Relaxed structures: InGaAs2

One point defect at a time was put into InGaAs2: As vacancy (next to 1 Ga and 3 In); Ga-on-As antisite (next to 1 Ga and 3 In); In vacancy. The perfect cell has 28 atoms. Its lattice was held, and the atoms relaxed.

A neutral Ga-on-As antisite (next to 1 Ga and 3 In) in InGaAs2 (R3m), 28-atom cell, spin-polarized, relaxed in PBEsol (GPAW):
{"group": "R3", "cell": {"a": 11.009, "c": 20.432}, "sites": [["As", "3a", 0, 0, 0.3697], ["As", "9b", 0.0479, 0.239, 0.0396], ["As", "9b", 0.0544, 0.2415, 0.5467], ["As", "9b", 0.1423, 0.7155, 0.368], ["As", "9b", 0.1442, 0.719, 0.8792], ["Ga", "3a", 0, 0, 0.0036], ["Ga", "3a", 0, 0, 0.8869], ["Ga", "9b", 0.0492, 0.2397, 0.6673], ["Ga", "9b", 0.1445, 0.7174, 0.9998], ["In", "3a", 0, 0, 0.4984], ["In", "9b", 0.0522, 0.2431, 0.1676], ["In", "9b", 0.1487, 0.7113, 0.4956]]}

A neutral In vacancy in InGaAs2 (R3m), 28-atom cell, relaxed in PBEsol (GPAW):
{"group": "R3", "cell": {"a": 11.009, "c": 20.432}, "sites": [["As", "3a", 0, 0, 0.4501], ["As", "3a", 0, 0, 0.9533], ["As", "9b", 0.0328, 0.1867, 0.115], ["As", "9b", 0.0466, 0.2402, 0.6068], ["As", "9b", 0.1412, 0.7151, 0.9438], ["As", "9b", 0.1457, 0.7208, 0.4506], ["Ga", "3a", 0, 0, 0.5714], ["Ga", "9b", 0.046, 0.2326, 0.2359], ["Ga", "9b", 0.1495, 0.7121, 0.5724], ["In", "9b", 0.0571, 0.2514, 0.7367], ["In", "9b", 0.1445, 0.7318, 0.0736]]}
